Eu2Ru6Co9Ga2 (R-3m)

The starting structure is that of Pr2Co15Ga2 (R-3m), with Pr replaced by Eu, and the Co on one of its sites replaced by Ru.

VASP relaxed the atoms and the lattice in PBE+U, with PBE PAW potentials (Co, Ga_d, Ru_pv, Eu), a 520 eV cutoff, Gaussian smearing of 0.1 eV, U = 6 eV on Eu f and 4×4×4 k-points along the computed cell's own vectors. The spins are collinear and spin–orbit coupling is left out, so no moment has an orbital part. An atom's moment is the part within a sphere round it, so the atoms' moments needn't add up to the cell's. In a test, such moments on V to Ni lay typically 0.2 to 0.4 μB from measured ordered moments.

Computing times, on virtual CPUs of a shared Intel Xeon server
Method | k-points | Work | Runs | Total CPU time
PBE+U (VASP) | 4×4×4 | 1 cell of 19 atoms, relaxed | 5 | 19 h
A total includes any relaxation, mostly from another method's geometry, and further runs for band edges, spin states, other properties or references, whose cells and meshes can differ.

The PBE+U formation energy is against the pure elements, each relaxed by the same method, and has no fitted corrections. In a test on known compounds, such values lay typically 0.05 eV per atom from measured enthalpies, and over 0.18 in one case of ten.

The crystal is trigonal (R-3m). Its 19-atom cell in JSON:
{"lattice_angstrom": [[4.3099, 2.4883, 4.2338], [-4.3099, 2.4883, 4.2338], [0.0, -4.9767, 4.2338]], "species": ["Co", "Co", "Co", "Co", "Co", "Co", "Co", "Co", "Co", "Ga", "Ga", "Ru", "Ru", "Ru", "Ru", "Ru", "Ru", "Eu", "Eu"], "fractional": [[0.0, 0.5, 0.0], [0.0, 0.0, 0.5], [0.5, 0.0, 0.0], [0.3504, 0.8594, 0.3504], [0.3504, 0.3504, 0.8594], [0.8594, 0.3504, 0.3504], [0.6496, 0.1406, 0.6496], [0.6496, 0.6496, 0.1406], [0.1406, 0.6496, 0.6496], [0.889, 0.889, 0.889], [0.111, 0.111, 0.111], [0.2899, 0.0, 0.7101], [0.7101, 0.2899, 0.0], [0.0, 0.7101, 0.2899], [0.2899, 0.7101, 0.0], [0.0, 0.2899, 0.7101], [0.7101, 0.0, 0.2899], [0.644, 0.644, 0.644], [0.356, 0.356, 0.356]]}

Spin moments in μB, in the same order of atoms:
PBE+U: −1.16 −1.16 −1.16 −1.27 −1.27 −1.27 −1.27 −1.27 −1.27 0.06 0.06 −0.16 −0.16 −0.16 −0.16 −0.16 −0.16 6.70 6.70

Net spin moment of the 19-atom cell: PBE+U gives 2.66 μB
Formation energy: PBE+U gives 0.112 eV/atom
Volume: PBE+U gives 14.34 Å³ per atom

In PBE+U the state given has antiparallel spins that don't cancel, and no gap or one of under 0.1 eV. Its spins started with sizes of 2.5 μB on Co and 7 μB on Eu. The crystal was relaxed from a start with the spin of Eu opposed to those of the 3d metals. No other order was tried, so the true one is left open. The relaxation kept the symmetry of the atoms and their starting spins. Any distortions of under 0.02 Å were then averaged out.

As the formation energy is positive, the crystal is unstable against its elements in this method.